Relaxed structures: AgGaS2

Films of AgGaS2 with (110) faces were cut to different thicknesses. Each has the bulk's composition, and bare surfaces. The in-plane lattice was held at the bulk's, and all atoms relaxed.

The (110) surface of AgGaS2 (I-42d), 6.0 Å film, relaxed in r2SCAN:
12
Lattice="6.5995 0.0908 0 -1.6684 6.3858 0 0 0 17.25" pbc="T T F"
S 1.482 4.172 6.192
S 5.447 0.713 6.71
Ag -0.573 3.096 7.024
Ga 1.786 6.12 7.074
S 2.066 0.913 8.389
Ga 6.55 0.129 8.625
Ag 1.998 3.594 8.625
S 4.601 4.242 8.861
Ga -0.493 3.127 10.176
Ag 1.795 6.205 10.226
S 5.693 1.036 10.54
S 1.303 3.938 11.058

The (110) surface of AgGaS2 (I-42d), 6.0 Å film, relaxed in r2SCAN+D4:
12
Lattice="6.5656 0.0967 0 -1.6537 6.3547 0 0 0 17.25" pbc="T T F"
S 1.48 4.146 6.187
S 5.426 0.715 6.704
Ag -0.575 3.086 7.026
Ga 1.783 6.092 7.068
S 2.058 0.917 8.387
Ga 6.514 0.136 8.625
Ag 1.99 3.581 8.625
S 4.576 4.224 8.863
Ga -0.486 3.111 10.183
Ag 1.784 6.184 10.224
S 5.667 1.03 10.546
S 1.309 3.921 11.063

The (110) surface of AgGaS2 (I-42d), 10.0 Å film, relaxed in r2SCAN:
20
Lattice="6.5995 0.0908 0 -1.6684 6.3858 0 0 0 21.2463" pbc="T T F"
S 1.482 4.247 6.011
S 5.48 0.733 6.745
Ag -0.462 3.106 6.976
Ga 1.829 6.095 7.073
Ag 2.261 3.475 8.283
S 2.139 0.845 8.461
Ga 6.584 0.133 8.636
S 4.719 4.24 8.78
S 5.655 1.034 10.547
Ag 3.284 0.057 10.623
Ga 5.709 3.326 10.623
S 1.305 3.898 10.699
S 4.565 4.038 12.466
Ga 2.421 3.242 12.61
S 2.22 0.951 12.786
Ag 6.317 0.225 12.963
Ga 2.009 6.33 14.173
Ag -0.652 2.857 14.27
S 1.549 4.146 14.502
S 5.366 0.771 15.236

The (110) surface of AgGaS2 (I-42d), 10.0 Å film, relaxed in r2SCAN+D4:
20
Lattice="6.5656 0.0967 0 -1.6537 6.3547 0 0 0 21.2463" pbc="T T F"
S 1.479 4.221 6.011
S 5.46 0.735 6.745
Ag -0.462 3.096 6.987
Ga 1.829 6.064 7.077
Ag 2.248 3.46 8.288
S 2.134 0.846 8.469
Ga 6.551 0.142 8.641
S 4.69 4.224 8.786
Ag 3.267 0.061 10.623
S 5.626 1.033 10.551
Ga 5.681 3.318 10.623
S 1.304 3.882 10.696
S 4.544 4.032 12.461
Ga 2.409 3.228 12.605
S 2.209 0.944 12.777
Ag 6.285 0.235 12.958
Ga 2.009 6.301 14.169
Ag -0.651 2.848 14.259
S 1.547 4.122 14.501
S 5.346 0.773 15.236

The (110) surface of AgGaS2 (I-42d), 14.0 Å film, relaxed in r2SCAN:
28
Lattice="6.5995 0.0908 0 -1.6684 6.3858 0 0 0 25.2426" pbc="T T F"
S 1.487 4.234 6.006
S 5.507 0.721 6.66
Ag -0.463 3.093 6.97
Ga 1.856 6.098 7.031
Ag 2.29 3.488 8.277
S 2.165 0.856 8.412
Ga 0.016 0.049 8.555
S 4.739 4.252 8.779
S 5.646 1.041 10.433
Ag 3.295 0.045 10.578
Ga 5.725 3.317 10.621
S 1.317 3.901 10.714
S 4.605 3.969 12.498
Ag 6.559 0.122 12.621
Ga 2.43 3.265 12.621
S 2.331 0.981 12.745
S 1.521 4.169 14.529
Ga 3.257 0.075 14.621
Ag -0.835 3.197 14.665
S 5.429 0.757 14.81
S 2.093 0.777 16.464
Ga 4.888 6.449 16.688
S 4.682 4.162 16.831
Ag 2.178 3.342 16.966
Ga -0.453 3.065 18.212
Ag 1.827 6.1 18.273
S 5.702 0.976 18.582
S 1.246 3.917 19.237

The (110) surface of AgGaS2 (I-42d), 14.0 Å film, relaxed in PBEsol:
28
Lattice="6.597 -0.0001 0 -1.7553 6.3592 0 0 0 25.2426" pbc="T T F"
S 1.4 4.156 6.133
S 5.517 0.656 6.741
Ag -0.504 3.052 7.127
Ga 1.777 6.022 7.177
Ag 2.238 3.453 8.361
S 2.169 0.869 8.509
Ga 0.023 0.054 8.632
S 4.658 4.131 8.825
S 5.615 0.926 10.508
Ag 3.29 0 10.581
Ga 5.671 3.207 10.663
S 1.273 3.876 10.721
S 4.571 3.891 12.543
Ag 6.573 0.019 12.621
Ga 2.386 3.206 12.621
S 2.307 0.917 12.7
S 1.444 4.1 14.522
Ga 3.259 0.039 14.579
S 5.444 0.7 14.734
Ag -0.88 3.187 14.661
S 2.099 0.769 16.418
Ga 4.796 6.323 16.61
S 4.581 4.037 16.734
Ag 2.109 3.283 16.882
Ga -0.49 3.044 18.065
Ag 1.766 6.033 18.116
S 5.678 0.866 18.501
S 1.208 3.903 19.11

The (110) surface of AgGaS2 (I-42d), 14.0 Å film, relaxed in r2SCAN+D4:
28
Lattice="6.5656 0.0967 0 -1.6537 6.3547 0 0 0 25.2426" pbc="T T F"
S 1.481 4.207 6.013
S 5.486 0.72 6.666
Ag -0.465 3.08 6.991
Ga 1.855 6.066 7.041
Ag 2.276 3.471 8.288
S 2.161 0.854 8.428
Ga 0.017 0.051 8.565
S 4.71 4.236 8.794
S 5.615 1.04 10.44
Ga 5.697 3.308 10.63
Ag 1.623 6.401 10.587
S 1.316 3.883 10.715
S 4.586 3.959 12.502
Ag 6.522 0.13 12.621
Ga 2.42 3.253 12.621
S 2.316 0.977 12.741
S 1.519 4.149 14.527
Ga 3.239 0.079 14.612
Ag -0.826 3.184 14.655
S 5.403 0.762 14.802
S 2.082 0.784 16.449
Ga 4.867 6.422 16.677
S 4.663 4.141 16.815
Ag 2.172 3.334 16.955
Ga -0.442 3.049 18.202
Ag 1.819 6.08 18.251
S 5.677 0.971 18.577
S 1.251 3.904 19.23

The (110) surface of AgGaS2 (I-42d), 18.0 Å film, relaxed in r2SCAN:
36
Lattice="6.5995 0.0908 0 -1.6684 6.3858 0 0 0 29.2389" pbc="T T F"
S 1.489 4.234 5.954
S 5.513 0.715 6.635
Ag -0.455 3.089 6.926
Ga 1.861 6.088 6.998
Ag 2.304 3.465 8.21
S 2.176 0.84 8.39
Ga 0.021 0.042 8.529
S 4.745 4.243 8.736
S 5.654 1.036 10.41
Ag 3.295 0.047 10.578
Ga 5.74 3.313 10.576
S 1.334 3.896 10.642
S 4.622 3.98 12.448
Ga 2.452 3.274 12.547
Ag 6.569 0.137 12.615
S 2.342 0.994 12.744
S 1.504 4.18 14.423
Ga 3.267 0.071 14.619
Ag 5.76 3.288 14.619
S 5.436 0.767 14.816
S 2.13 0.716 16.495
Ag 2.413 3.255 16.624
Ga 6.562 0.095 16.692
S 4.789 4.2 16.791
S 5.664 1.007 18.597
Ag 3.297 0.05 18.661
Ga 5.73 3.3 18.663
S 1.303 3.898 18.828
S 4.569 4.011 20.503
Ga 2.431 3.207 20.71
S 2.235 0.917 20.849
Ag 6.337 0.186 21.028
Ga 2.023 6.301 22.241
Ag -0.633 2.855 22.313
S 1.575 4.12 22.604
S 5.38 0.767 23.285

The (110) surface of AgGaS2 (I-42d), 18.0 Å film, relaxed in PBEsol:
36
Lattice="6.597 -0.0001 0 -1.7553 6.3592 0 0 0 29.2389" pbc="T T F"
S 1.405 4.157 6.117
S 5.523 0.651 6.753
Ag -0.495 3.049 7.116
Ga 1.782 6.013 7.18
Ag 2.248 3.432 8.335
S 2.18 0.853 8.527
Ga 0.028 0.047 8.644
S 4.663 4.124 8.814
S 5.62 0.921 10.524
Ga 5.682 3.204 10.65
Ag 1.533 6.357 10.62
S 1.285 3.868 10.688
S 4.578 3.911 12.517
Ga 2.404 3.208 12.585
Ag 6.581 0.045 12.654
S 2.323 0.921 12.741
S 1.43 4.096 14.458
Ga 3.273 0.019 14.619
Ag 5.708 3.188 14.619
S 5.45 0.711 14.781
S 2.151 0.695 16.498
Ag 2.374 3.183 16.585
Ga 6.565 0.009 16.654
S 4.71 4.085 16.722
Ag 3.298 0.01 18.619
S 5.631 0.912 18.551
Ga 5.686 3.209 18.589
S 1.273 3.876 18.715
S 4.528 3.946 20.425
Ga 2.383 3.14 20.595
S 2.179 0.851 20.712
Ag 6.307 0.099 20.904
Ag -0.65 2.845 22.123
Ga 1.941 6.221 22.059
S 1.508 4.041 22.486
S 5.385 0.719 23.121

The (110) surface of AgGaS2 (I-42d), 18.0 Å film, relaxed in r2SCAN+D4:
36
Lattice="6.5656 0.0967 0 -1.6537 6.3547 0 0 0 29.2389" pbc="T T F"
S 1.485 4.21 5.967
S 5.494 0.716 6.648
Ag -0.455 3.078 6.954
Ga 1.862 6.058 7.016
Ag 2.292 3.449 8.227
S 2.173 0.84 8.414
Ga 0.024 0.045 8.547
S 4.717 4.229 8.759
S 5.624 1.036 10.425
Ag 3.277 0.05 10.597
Ga 5.713 3.305 10.592
S 1.334 3.88 10.649
S 4.604 3.971 12.46
Ag 6.533 0.145 12.621
Ga 2.443 3.262 12.552
S 2.327 0.991 12.748
S 1.498 4.161 14.424
Ga 3.249 0.074 14.619
Ag 5.736 3.276 14.619
S 5.409 0.771 14.815
S 2.12 0.719 16.491
Ag 2.4 3.245 16.618
Ga 6.527 0.1 16.687
S 4.765 4.182 16.779
Ag 3.279 0.054 18.642
S 5.637 1.004 18.59
Ga 5.702 3.29 18.647
S 1.3 3.884 18.814
S 4.547 4.005 20.48
Ga 2.419 3.191 20.692
S 2.225 0.908 20.825
Ag 6.306 0.195 21.012
Ga 2.024 6.27 22.223
Ag -0.632 2.845 22.285
S 1.574 4.094 22.591
S 5.358 0.771 23.271
